Relaxed structures: TiMo7

In TiMo7, one Ti atom in 4 was replaced by Nb or Ta. All runs used one cell of 32 atoms, in which the atoms and the lattice relaxed.

TiMo7 (Cmmm), relaxed in PBEsol (Quantum ESPRESSO):
{"group": "Cmmm", "cell": {"a": 6.252, "b": 8.817, "c": 4.422}, "sites": [["Mo", "2b", 0, 0.5, 0], ["Mo", "4e", 0.25, 0.25, 0], ["Mo", "4h", 0.2495, 0.5, 0.5], ["Mo", "4j", 0, 0.2477, 0.5], ["Ti", "2a", 0, 0, 0]]}

Nb substituting for Ti in TiMo7 (Cmmm), 1 in 4, relaxed in r2SCAN (VASP):
{"group": "Fmmm", "cell": {"a": 8.936, "b": 12.623, "c": 17.831}, "sites": [["Mo", "8h", 0, 0.249, 0.5], ["Mo", "8i", 0, 0, 0.2499], ["Mo", "16j", 0.25, 0.25, 0.1265], ["Mo", "16k", 0.25, 0.1244, 0.25], ["Mo", "16m", 0, 0.1251, 0.3751], ["Mo", "16m", 0, 0.1252, 0.1254], ["Mo", "16n", 0.2487, 0, 0.3756], ["Mo", "16o", 0.2498, 0.1258, 0.5], ["Nb", "4a", 0, 0, 0], ["Ti", "4b", 0, 0, 0.5], ["Ti", "8c", 0, 0.25, 0.25]]}

Nb substituting for Ti in TiMo7 (Cmmm), 1 in 4, relaxed in PBEsol (Quantum ESPRESSO):
{"group": "Fmmm", "cell": {"a": 8.854, "b": 12.513, "c": 17.684}, "sites": [["Mo", "8h", 0, 0.249, 0.5], ["Mo", "8i", 0, 0, 0.2499], ["Mo", "16j", 0.25, 0.25, 0.1263], ["Mo", "16k", 0.25, 0.1247, 0.25], ["Mo", "16m", 0, 0.1251, 0.375], ["Mo", "16m", 0, 0.1253, 0.1256], ["Mo", "16n", 0.2488, 0, 0.3754], ["Mo", "16o", 0.2496, 0.1257, 0.5], ["Nb", "4a", 0, 0, 0], ["Ti", "4b", 0, 0, 0.5], ["Ti", "8c", 0, 0.25, 0.25]]}

Ta substituting for Ti in TiMo7 (Cmmm), 1 in 4, relaxed in r2SCAN (VASP):
{"group": "Fmmm", "cell": {"a": 8.937, "b": 12.626, "c": 17.829}, "sites": [["Mo", "8h", 0, 0.2495, 0.5], ["Mo", "8i", 0, 0, 0.2501], ["Mo", "16j", 0.25, 0.25, 0.1266], ["Mo", "16k", 0.25, 0.1244, 0.25], ["Mo", "16m", 0, 0.125, 0.3751], ["Mo", "16m", 0, 0.1254, 0.1255], ["Mo", "16n", 0.2491, 0, 0.3758], ["Mo", "16o", 0.2494, 0.126, 0.5], ["Ta", "4a", 0, 0, 0], ["Ti", "4b", 0, 0, 0.5], ["Ti", "8c", 0, 0.25, 0.25]]}

Ta substituting for Ti in TiMo7 (Cmmm), 1 in 4, relaxed in PBEsol (Quantum ESPRESSO):
{"group": "Fmmm", "cell": {"a": 8.856, "b": 12.514, "c": 17.683}, "sites": [["Mo", "8h", 0, 0.2495, 0.5], ["Mo", "8i", 0, 0, 0.2501], ["Mo", "16j", 0.25, 0.25, 0.1264], ["Mo", "16k", 0.25, 0.1247, 0.25], ["Mo", "16m", 0, 0.125, 0.375], ["Mo", "16m", 0, 0.1255, 0.1257], ["Mo", "16n", 0.2491, 0, 0.3755], ["Mo", "16o", 0.2492, 0.1259, 0.5], ["Ta", "4a", 0, 0, 0], ["Ti", "4b", 0, 0, 0.5], ["Ti", "8c", 0, 0.25, 0.25]]}
